Relaxed structures: InGaNAs

In InGaNAs, one In atom in 7 was replaced by Cd or Hg. All runs used one cell of 28 atoms, in which the atoms and the lattice relaxed.

Cd substituting for In in InGaNAs (R3m), 1 in 7, relaxed in PBE (Quantum ESPRESSO):
{"group": "R3", "cell": {"a": 10.017, "c": 18.932}, "sites": [["As", "3a", 0, 0, 0.9443], ["As", "9b", 0.0502, 0.8114, 0.6109], ["As", "9b", 0.1437, 0.4293, 0.9428], ["Cd", "3a", 0, 0, 0.0859], ["Ga", "3a", 0, 0, 0.5553], ["Ga", "9b", 0.0486, 0.8075, 0.2214], ["Ga", "9b", 0.1441, 0.4315, 0.5548], ["In", "9b", 0.0457, 0.8076, 0.752], ["In", "9b", 0.1442, 0.4284, 0.0848], ["N", "3a", 0, 0, 0.4519], ["N", "9b", 0.05, 0.8005, 0.1194], ["N", "9b", 0.1406, 0.4283, 0.4514]]}

Hg substituting for In in InGaNAs (R3m), 1 in 7, relaxed in PBE (Quantum ESPRESSO):
{"group": "R3", "cell": {"a": 10.037, "c": 18.941}, "sites": [["As", "3a", 0, 0, 0.0581], ["As", "9b", 0.0477, 0.2372, 0.7237], ["As", "9b", 0.1445, 0.716, 0.0554], ["Ga", "3a", 0, 0, 0.4445], ["Ga", "9b", 0.0468, 0.2378, 0.1118], ["Ga", "9b", 0.1413, 0.7153, 0.445], ["Hg", "3a", 0, 0, 0.9187], ["In", "9b", 0.0483, 0.2373, 0.5818], ["In", "9b", 0.1415, 0.7121, 0.9143], ["N", "3a", 0, 0, 0.5477], ["N", "9b", 0.0453, 0.2385, 0.2151], ["N", "9b", 0.1298, 0.7178, 0.5466]]}
